Relaxed structures: FeS2

Films of FeS2 with (010) faces were cut to different thicknesses. Each has the bulk's composition, and bare surfaces. The in-plane lattice was held at the bulk's, and all atoms relaxed.

The (010) surface of FeS2 (Pnnm), 5.4 Å film, relaxed in PBE (VASP) (doubtful):
6
Lattice="3.3902 0 0 0 4.4367 0 0 0 17.0495" pbc="T T F"
S 0 3.481 6.478
Fe 1.695 2.26 7.282
S 0 0.914 7.808
S 1.695 3.133 9.242
Fe 0 0.042 9.767
S 1.695 1.262 10.572

The (010) surface of FeS2 (Pnnm), 8.1 Å film, relaxed in PBE (VASP) (doubtful):
9
Lattice="3.3902 0 0 0 4.4367 0 0 0 19.7549" pbc="T T F"
S 0 3.505 6.491
Fe 1.695 2.29 7.258
S 0 0.917 7.799
S 1.695 3.144 9.197
Fe 0 0 9.877
S 1.695 1.293 10.558
S 0 3.519 11.955
Fe 1.695 2.146 12.497
S 0 0.932 13.264

The (010) surface of FeS2 (Pnnm), 10.8 Å film, relaxed in PBE (VASP) (doubtful):
12
Lattice="3.3902 0 0 0 4.4367 0 0 0 22.4602" pbc="T T F"
S 0 3.501 6.489
Fe 1.695 2.283 7.259
S 0 0.911 7.797
S 1.695 3.125 9.198
Fe 0 4.419 9.873
S 1.695 1.289 10.557
S 0 3.507 11.904
Fe 1.695 2.201 12.587
S 0 0.907 13.262
S 1.695 3.13 14.663
Fe 0 0.065 15.201
S 1.695 1.283 15.971

The (010) surface of FeS2 (Pnnm), 13.5 Å film, relaxed in PBE (VASP) (doubtful):
15
Lattice="3.3902 0 0 0 4.4367 0 0 0 25.1656" pbc="T T F"
S 0 3.514 6.489
Fe 1.695 2.296 7.258
S 0 0.924 7.796
S 1.695 3.138 9.198
Fe 0 4.43 9.873
S 1.695 1.301 10.554
S 0 3.526 11.907
Fe 1.695 2.218 12.583
S 0 0.91 13.258
S 1.695 3.136 14.612
Fe 0 0.007 15.292
S 1.695 1.299 15.968
S 0 3.513 17.369
Fe 1.695 2.141 17.907
S 0 0.923 18.677
